Relaxed structures: Ca2SiO4

In Ca2SiO4, one Ca atom in 10 was replaced by Ru, Pd or Ir. All runs used one cell of 35 atoms, in which the atoms and the lattice relaxed.

Ru substituting for Ca in Ca2SiO4 (I4/mmm), 1 in 10, spin-polarized, relaxed in r2SCAN (VASP):
35
Lattice="3.5672 -7.1291 -0.0016 -7.134 -3.5644 0.0037 1.7863 5.3469 -5.8383" pbc="T T T"
O -1.824 -3.564 -5.804
O -3.585 -1.773 -5.812
O 3.561 -1.794 -5.822
O -1.78 -0.001 -5.821
O 1.783 0.014 -5.812
O 0.011 1.786 -5.825
O 1.783 3.553 -5.829
Ca -0.004 -3.567 -4.155
Ca -3.558 -3.57 -4.126
Ca 3.572 -3.563 -4.122
Ca -3.56 0.007 -4.131
Ca -0.004 -0.001 -4.119
O -1.773 -5.359 -4.027
O -1.774 -1.778 -4.027
O 1.771 -1.799 -4.036
O -1.784 1.802 -4.037
O 1.764 1.787 -3.975
Ru -5.216 -1.778 -1.885
O -3.606 -7.109 -1.799
O 0.032 -7.081 -1.808
O -3.536 -3.607 -1.808
O -0.002 -3.57 -1.826
O -0.032 -0.02 -1.804
Ca -1.783 -5.383 -1.716
Ca 1.822 -5.34 -1.715
Ca -1.807 -1.781 -1.718
Ca 1.778 -1.754 -1.715
Si -0.003 -3.561 -0.053
O -3.587 -1.786 -0.051
Si -3.566 -7.142 -0.005
O -1.785 -7.137 -0.019
Si -0.002 -7.124 0
Si 3.567 -7.117 -0.011
O -5.355 -3.562 -0.014
Si -3.569 -3.572 -0.003

Ru substituting for Ca in Ca2SiO4 (I4/mmm), 1 in 10, spin-polarized, relaxed in PBEsol (Quantum ESPRESSO):
35
Lattice="3.5677 -7.1234 -0.0033 -7.1365 -3.5623 0.0067 1.7898 5.3429 -5.7852" pbc="T T T"
O -1.847 -3.563 -5.75
Si 1.79 -1.771 -5.782
O -1.776 -0.002 -5.75
O 0.014 1.788 -5.764
O 1.787 3.549 -5.762
O -3.592 -1.768 -5.732
O 3.559 -1.799 -5.745
O 1.78 0.016 -5.742
Ca -3.551 -3.566 -4.085
Ca -0.008 -3.565 -4.127
Ca 3.579 -3.563 -4.074
Ca -3.557 0.012 -4.091
Ca -0.003 -0.002 -4.071
O -1.757 -5.354 -3.978
O -1.754 -1.784 -3.981
O 1.752 -1.81 -3.99
O -1.79 1.817 -3.992
O 1.745 1.786 -3.908
Ru -5.122 -1.771 -1.88
O -3.644 -7.081 -1.792
O 0.052 -7.053 -1.803
O -3.523 -3.626 -1.804
O -0.001 -3.57 -1.821
O -0.066 -0.041 -1.798
Ca -1.783 -5.384 -1.701
Ca 1.827 -5.331 -1.701
Ca -1.803 -1.778 -1.706
Ca 1.773 -1.753 -1.701
O -1.788 -7.147 -0.053
Si -0.006 -3.557 -0.056
O -3.591 -1.785 -0.081
Si -3.571 -7.141 -0.008
Si 3.563 -7.109 -0.017
O -5.358 -3.551 -0.035
Si -3.568 -3.575 -0.001

Pd substituting for Ca in Ca2SiO4 (I4/mmm), 1 in 10, spin-polarized, relaxed in r2SCAN (VASP):
{"group": "I4", "cell": {"a": 7.94, "c": 11.76}, "sites": [["Ca", "2a", 0, 0, 0.7533], ["Ca", "8c", 0.0972, 0.2964, 0.2536], ["Ca", "8c", 0.1074, 0.3027, 0.5458], ["O", "2a", 0, 0, 0.2515], ["O", "2a", 0, 0, 0.5583], ["O", "4b", 0, 0.5, 0.4052], ["O", "8c", 0.0949, 0.2854, 0.053], ["O", "8c", 0.0988, 0.7984, 0.4046], ["O", "8c", 0.1017, 0.308, 0.743], ["O", "8c", 0.102, 0.7973, 0.8906], ["Pd", "2a", 0, 0, 0.0663], ["Si", "2a", 0, 0, 0.4068], ["Si", "8c", 0.098, 0.297, 0.8978]]}

Pd substituting for Ca in Ca2SiO4 (I4/mmm), 1 in 10, spin-polarized, relaxed in PBEsol (Quantum ESPRESSO):
{"group": "I4", "cell": {"a": 7.937, "c": 11.666}, "sites": [["Ca", "2a", 0, 0, 0.7536], ["Ca", "8c", 0.0963, 0.2951, 0.2535], ["Ca", "8c", 0.11, 0.3032, 0.5458], ["O", "2a", 0, 0, 0.2523], ["O", "2a", 0, 0, 0.5604], ["O", "4b", 0, 0.5, 0.4067], ["O", "8c", 0.0941, 0.2831, 0.0535], ["O", "8c", 0.0982, 0.7979, 0.406], ["O", "8c", 0.1025, 0.7966, 0.8884], ["O", "8c", 0.1025, 0.3105, 0.7418], ["Pd", "2a", 0, 0, 0.0669], ["Si", "2a", 0, 0, 0.4084], ["Si", "8c", 0.0979, 0.2973, 0.8973]]}

Ir substituting for Ca in Ca2SiO4 (I4/mmm), 1 in 10, spin-polarized, relaxed in r2SCAN (VASP):
{"group": "I4", "cell": {"a": 7.925, "c": 11.871}, "sites": [["Ca", "2a", 0, 0, 0.7517], ["Ca", "8c", 0.095, 0.2893, 0.253], ["Ca", "8c", 0.115, 0.3045, 0.5457], ["Ir", "2a", 0, 0, 0.0659], ["O", "2a", 0, 0, 0.2658], ["O", "2a", 0, 0, 0.5613], ["O", "4b", 0, 0.5, 0.4122], ["O", "8c", 0.0862, 0.2626, 0.0504], ["O", "8c", 0.0987, 0.7945, 0.4122], ["O", "8c", 0.1037, 0.7947, 0.8811], ["O", "8c", 0.1039, 0.3167, 0.742], ["Si", "2a", 0, 0, 0.4125], ["Si", "8c", 0.0966, 0.2962, 0.8951]]}

Ir substituting for Ca in Ca2SiO4 (I4/mmm), 1 in 10, spin-polarized, relaxed in PBEsol (Quantum ESPRESSO):
{"group": "I4", "cell": {"a": 7.927, "c": 11.752}, "sites": [["Ca", "2a", 0, 0, 0.7524], ["Ca", "8c", 0.094, 0.2873, 0.2525], ["Ca", "8c", 0.1182, 0.3049, 0.5457], ["Ir", "2a", 0, 0, 0.0658], ["O", "2a", 0, 0, 0.2655], ["O", "2a", 0, 0, 0.5638], ["O", "4b", 0, 0.5, 0.4149], ["O", "8c", 0.085, 0.2588, 0.0507], ["O", "8c", 0.0978, 0.7941, 0.4138], ["O", "8c", 0.1044, 0.7938, 0.8787], ["O", "8c", 0.1051, 0.32, 0.7409], ["Si", "2a", 0, 0, 0.4144], ["Si", "8c", 0.0964, 0.2968, 0.8947]]}
